Hexagonal LiBeAs from first principles

LiBeAs was derived from LiBeSb (P63/mmc; itself made from NaBeSb by substitution) by replacing Sb by As.

VASP relaxed the cell in PBE, with PBE PAW potentials (Li_sv, Be, As), a 520 eV cutoff, Gaussian smearing of 0.02 eV. That geometry also served for the hybrid HSE06@PBE (GPAW). A copy was also relaxed with the machine-learned potential PET-MAD-S 1.6 and r2SCAN+D3(BJ) (GPAW).

Computing times, on virtual CPUs of a shared server
Method | k-points | One run
PBE (VASP) | 8×8×3 | not given
r2SCAN+D3(BJ) (GPAW) | 8×8×3 | 34 s on 2 CPUs
HSE06@PBE (GPAW) | 4×4×2 | 19 s on 1 CPU
PET-MAD-S 1.6 | n/a | under 1 s on 1 CPU
One run is the wall time to compute the 6-atom cell from scratch, at fixed geometry with those k-points, plus any analysis of its bands, orbitals and charges, which differs between methods.

Property | Method and value
Band gap (eV) | PBE gives 1.33, HSE06@PBE gives 2.03, r2SCAN+D3(BJ) gives 1.72
Formation energy (eV/atom) | PBE gives −0.446, PET-MAD-S 1.6 gives −0.544
Volume per atom (Å³) | PBE gives 15.68, PET-MAD-S 1.6 gives 15.76, r2SCAN+D3(BJ) gives 15.23
Mean static permittivity | PBE gives 23.1
Bulk modulus (GPa) | PBE gives 49, PET-MAD-S 1.6 gives 54
Harmonic-mean electron mass (m_e) | PBE gives 0.262
Harmonic-mean hole mass (m_e) | PBE gives 0.37
Long-wavelength refractive index | PBE gives 3.32
Shear modulus (GPa) | PBE gives 35, PET-MAD-S 1.6 gives 36

In PBE the gap is indirect; the valence edge is mainly As p and Be p; the conduction edge is mainly Be p.

A sample of this composition has been made, with a cell that fits P4/nmm (Tiburtius and Schuster, 1977).

At 0 K, PBE finds no imaginary vibration at the zone centre.

The crystal is hexagonal, P63/mmc (No. 194), with a = 3.777 Å, c = 7.619 Å. Its sites are Li 2a (0, 0, 0); Be 2d (2/3, 1/3, 1/4); As 2c (1/3, 2/3, 1/4).